Relaxed structures: Sr8Sb5S

One point defect at a time was put into Sr8Sb5S: Sb vacancy (site 1 of 2); Sr interstitial. The perfect cell has 28 atoms. Its lattice was held, and the atoms relaxed.

Sr8Sb5S (I-4), relaxed in r2SCAN:
{"group": "I-4", "cell": {"a": 9.837, "c": 10.004}, "sites": [["S", "2d", 0, 0.5, 0.75], ["Sb", "2a", 0, 0, 0], ["Sb", "8g", 0.1272, 0.2516, 0.3794], ["Sr", "8g", 0.0649, 0.1924, 0.7016], ["Sr", "8g", 0.0763, 0.322, 0.0592]]}

Sr8Sb5S (I-4), relaxed in PBEsol:
{"group": "I-4", "cell": {"a": 9.697, "c": 9.858}, "sites": [["S", "2d", 0, 0.5, 0.75], ["Sb", "2a", 0, 0, 0], ["Sb", "8g", 0.1259, 0.251, 0.3786], ["Sr", "8g", 0.0659, 0.1922, 0.7019], ["Sr", "8g", 0.076, 0.3228, 0.0574]]}

A neutral Sb vacancy (site 1 of 2) in Sr8Sb5S (I-4), 28-atom cell, relaxed in r2SCAN:
{"group": "P-4", "cell": {"a": 9.837, "c": 10.004}, "sites": [["S", "2g", 0, 0.5, 0.7295], ["Sb", "1d", 0.5, 0.5, 0.5], ["Sb", "4h", 0.1262, 0.2457, 0.3671], ["Sb", "4h", 0.244, 0.6374, 0.1165], ["Sr", "4h", 0.0711, 0.1972, 0.6834], ["Sr", "4h", 0.0801, 0.3269, 0.0576], ["Sr", "4h", 0.1786, 0.5699, 0.4375], ["Sr", "4h", 0.3075, 0.5648, 0.7964]]}

A neutral Sb vacancy (site 1 of 2) in Sr8Sb5S (I-4), 28-atom cell, relaxed in PBEsol:
{"group": "P-4", "cell": {"a": 9.697, "c": 9.858}, "sites": [["S", "2g", 0, 0.5, 0.7326], ["Sb", "1d", 0.5, 0.5, 0.5], ["Sb", "4h", 0.1247, 0.2456, 0.3666], ["Sb", "4h", 0.245, 0.6347, 0.1179], ["Sr", "4h", 0.0719, 0.1972, 0.6843], ["Sr", "4h", 0.0791, 0.3269, 0.0547], ["Sr", "4h", 0.1779, 0.5701, 0.4392], ["Sr", "4h", 0.3085, 0.5662, 0.7967]]}

A neutral Sr interstitial in Sr8Sb5S (I-4), 28-atom cell, relaxed in r2SCAN:
{"group": "P-4", "cell": {"a": 9.837, "c": 10.004}, "sites": [["S", "2g", 0, 0.5, 0.7085], ["Sb", "1a", 0, 0, 0], ["Sb", "1d", 0.5, 0.5, 0.5], ["Sb", "4h", 0.1281, 0.2483, 0.381], ["Sb", "4h", 0.2431, 0.6339, 0.1143], ["Sr", "1c", 0.5, 0.5, 0], ["Sr", "4h", 0.0655, 0.1841, 0.6981], ["Sr", "4h", 0.0823, 0.3141, 0.0679], ["Sr", "4h", 0.1755, 0.5739, 0.4271], ["Sr", "4h", 0.2787, 0.5654, 0.7635]]}

A neutral Sr interstitial in Sr8Sb5S (I-4), 28-atom cell, relaxed in PBEsol:
{"group": "P-4", "cell": {"a": 9.697, "c": 9.858}, "sites": [["S", "2g", 0, 0.5, 0.7063], ["Sb", "1a", 0, 0, 0], ["Sb", "1d", 0.5, 0.5, 0.5], ["Sb", "4h", 0.1273, 0.2479, 0.3811], ["Sb", "4h", 0.2421, 0.6335, 0.1147], ["Sr", "1c", 0.5, 0.5, 0], ["Sr", "4h", 0.0658, 0.1847, 0.6988], ["Sr", "4h", 0.083, 0.3155, 0.067], ["Sr", "4h", 0.1749, 0.5741, 0.4285], ["Sr", "4h", 0.2792, 0.5658, 0.7643]]}
